Crystal record: Fe3Co3NiPd2 (P31m)

Fe3Co3NiPd2 was built from FeCoPd (P3m1; itself made from Co by substitution) by replacing 33.3% of the Pd by Ni in an ordered pattern.

Structure relaxed by PBEsol in a DFT program. Relaxed separately: the machine-learned potential MACE-MPA-0.

Computing times, on virtual CPUs of a shared Intel Xeon (Granite Rapids) server
Method | k-points | One run
PBEsol | 8×8×5 | 89 s on 4 CPUs
MACE-MPA-0 | n/a | under 1 s on 1 CPU
One run is the wall time to compute the 9-atom cell from scratch, at fixed geometry with those k-points, plus any analysis of its bands, orbitals and charges, which differs between methods.

The density of states is a broadened average over interpolated bands, and can be 20% or more from the value at the Fermi level itself. Bulk Fe3Co3NiPd2 was computed with parallel spins. At its relaxed geometry under PBEsol, the lower of two antiparallel starts ends about 25 meV per magnetic atom higher, and no other order was tried.

data_Fe3Co3NiPd2
_symmetry_space_group_name_H-M 'P31m'
_symmetry_Int_Tables_number 157
_cell_length_a 4.435
_cell_length_b 4.435
_cell_length_c 6.229
_cell_angle_alpha 90
_cell_angle_beta 90
_cell_angle_gamma 120
loop_
_atom_site_label
_atom_site_fract_x
_atom_site_fract_y
_atom_site_fract_z
Fe1 0 0.3291 0.3411
Co1 0 0.6742 0.6587
Ni1 0 0 0.0015
Pd1 0.3333 0.6667 0.9995

At 0 K, MACE-MPA-0 finds no imaginary vibration in a supercell of 72 atoms. In PBEsol it is unstable against its elements.

Property | Method and value
Formation energy (eV/atom) | PBEsol gives 0.092, MACE-MPA-0 gives 0.066
Spin moment per atom (μB) | PBEsol gives 1.58
Volume per atom (Å³) | PBEsol gives 11.79, MACE-MPA-0 gives 12.49
Bulk modulus (GPa) | MACE-MPA-0 gives 166
Density of states within 0.4 eV of E_F (states/eV per atom) | PBEsol gives 1.19

It has no band gap in PBEsol, and the states at the Fermi level are mainly Co d and Fe d.